Relaxed structures: CaLa2P

Films of CaLa2P with (11-20) faces were cut to different thicknesses. Each has the bulk's composition, and bare surfaces. Indices refer to the conventional cell of the ordered crystal (R-3m). The in-plane lattice was held at the bulk's, and all atoms relaxed.

CaLa2P (R-3m), relaxed in PBEsol:
{"group": "R-3m", "cell": {"a": 4.013, "c": 30.323}, "sites": [["Ca", "3a", 0, 0, 0], ["La", "6c", 0, 0, 0.2218], ["P", "3b", 0, 0, 0.5]]}

CaLa2P (R-3m), relaxed in r2SCAN+SOC:
{"group": "R-3m", "cell": {"a": 4.126, "c": 30.699}, "sites": [["Ca", "3a", 0, 0, 0], ["La", "6c", 0, 0, 0.2208], ["P", "3b", 0, 0, 0.5]]}

The (11-20) surface of CaLa2P (R-3m), 4.0 Å film, relaxed in r2SCAN:
8
Lattice="10.5156 -0.0326 0 -1.5962 6.9634 0 0 0 15.0066" pbc="T T F"
La 3.19 1.014 6.51
La 5.729 5.917 6.51
Ca -0.798 3.482 6.575
P 4.46 3.465 6.914
P 5.258 -0.016 8.093
Ca 0 0 8.431
La 6.527 2.435 8.496
La 2.392 4.496 8.496

The (11-20) surface of CaLa2P (R-3m), 4.0 Å film, relaxed in PBEsol:
8
Lattice="10.3698 0 0 -1.5531 6.7753 0 0 0 15.0066" pbc="T T F"
Ca -0.777 3.388 6.536
La 3.249 0.858 6.584
P 4.408 3.388 6.641
La 5.568 5.917 6.584
P 5.185 0 8.366
La 6.344 2.53 8.422
La 2.472 4.246 8.422
Ca 0 0 8.47

The (11-20) surface of CaLa2P (R-3m), 4.0 Å film, relaxed in r2SCAN+SOC:
8
Lattice="10.5061 -0.0359 0 -1.597 6.9666 0 0 0 15.0066" pbc="T T F"
La 3.185 1.013 6.51
La 5.724 5.917 6.51
Ca -0.798 3.483 6.575
P 4.455 3.465 6.914
P 5.253 -0.018 8.093
Ca 0 0 8.431
La 6.522 2.434 8.497
La 2.387 4.497 8.497

The (11-20) surface of CaLa2P (R-3m), 6.0 Å film, relaxed in r2SCAN:
12
Lattice="10.5156 -0.0326 0 -1.5962 6.9634 0 0 0 17.0132" pbc="T T F"
P 5.258 -0.016 6.394
La 3.131 1.775 6.631
La 5.788 5.155 6.631
Ca -0.798 3.482 6.721
Ca 0 0 8.507
La 6.598 1.455 8.507
P 4.46 3.465 8.507
La 2.322 5.476 8.507
Ca -0.798 3.482 10.292
La 3.131 1.775 10.382
La 5.788 5.155 10.382
P 5.258 -0.016 10.62

The (11-20) surface of CaLa2P (R-3m), 6.0 Å film, relaxed in PBEsol:
12
Lattice="10.3698 0 0 -1.5531 6.7753 0 0 0 17.0132" pbc="T T F"
P 5.185 0 6.45
La 3.094 1.781 6.643
La 5.723 4.994 6.643
Ca -0.777 3.388 6.731
Ca 0 0 8.507
La 6.54 1.456 8.507
P 4.408 3.388 8.507
La 2.276 5.319 8.507
Ca -0.777 3.388 10.282
La 3.094 1.781 10.37
La 5.723 4.994 10.37
P 5.185 0 10.563

The (11-20) surface of CaLa2P (R-3m), 6.0 Å film, relaxed in r2SCAN+SOC:
12
Lattice="10.5061 -0.0359 0 -1.597 6.9666 0 0 0 17.0132" pbc="T T F"
P 5.253 -0.018 6.395
La 3.126 1.775 6.63
La 5.783 5.156 6.63
Ca -0.798 3.483 6.72
Ca 0 0 8.507
La 6.593 1.456 8.507
P 4.455 3.465 8.507
La 2.316 5.475 8.507
Ca -0.798 3.483 10.293
La 3.126 1.775 10.383
La 5.783 5.156 10.383
P 5.253 -0.018 10.619

The (11-20) surface of CaLa2P (R-3m), 8.0 Å film, relaxed in r2SCAN:
16
Lattice="10.5156 -0.0326 0 -1.5962 6.9634 0 0 0 19.0198" pbc="T T F"
P 5.258 -0.016 6.419
La 3.162 1.75 6.485
La 5.757 5.181 6.485
Ca -0.798 3.482 6.715
P 4.46 3.465 8.322
Ca 0 0 8.521
La 6.612 1.463 8.576
La 2.307 5.468 8.576
La 3.105 1.986 10.443
La 5.814 4.945 10.443
Ca -0.798 3.482 10.499
P 5.258 -0.016 10.698
Ca 0 0 12.305
La 6.555 1.699 12.535
La 2.364 5.232 12.535
P 4.46 3.465 12.601

The (11-20) surface of CaLa2P (R-3m), 8.0 Å film, relaxed in PBEsol:
16
Lattice="10.3698 0 0 -1.5531 6.7753 0 0 0 19.0198" pbc="T T F"
P 5.185 0 6.46
La 3.133 1.787 6.543
La 5.683 4.989 6.543
Ca -0.777 3.388 6.747
P 4.408 3.388 8.417
Ca 0 0 8.548
La 6.557 1.456 8.571
La 2.26 5.32 8.571
La 3.036 1.932 10.449
La 5.781 4.843 10.449
Ca -0.777 3.388 10.472
P 5.185 0 10.603
Ca 0 0 12.273
La 6.46 1.601 12.477
La 2.357 5.174 12.477
P 4.408 3.388 12.559

The (11-20) surface of CaLa2P (R-3m), 8.0 Å film, relaxed in r2SCAN+SOC:
16
Lattice="10.5061 -0.0359 0 -1.597 6.9666 0 0 0 19.0198" pbc="T T F"
P 5.253 -0.018 6.417
La 3.157 1.749 6.484
La 5.753 5.182 6.484
Ca -0.798 3.483 6.714
P 4.455 3.465 8.322
Ca 0 0 8.521
La 6.607 1.462 8.575
La 2.302 5.469 8.575
La 3.101 1.985 10.445
La 5.809 4.945 10.445
Ca -0.798 3.483 10.499
P 5.253 -0.018 10.697
Ca 0 0 12.306
La 6.551 1.698 12.536
La 2.358 5.233 12.536
P 4.455 3.465 12.603
